Relaxed structures: CdGa2SnO6

In CdGa2SnO6, every Sn atom was replaced by Si, Ge, Hf or Pb. Each began in the structure of CdGa2SnO6, and the atoms and the lattice relaxed within its symmetry.

CdGa2PbO6 (P-3m1), held on the lattice of CdGa2SnO6, relaxed in PBE+D3(BJ) (VASP):
{"group": "P-3m1", "cell": {"a": 3.253, "c": 13.594}, "sites": [["Cd", "1a", 0, 0, 0], ["Ga", "2d", "1/3", "2/3", 0.7727], ["O", "2c", 0, 0, 0.2641], ["O", "2d", "1/3", "2/3", 0.5836], ["O", "2d", "1/3", "2/3", 0.9058], ["Pb", "1b", 0, 0, 0.5]]}
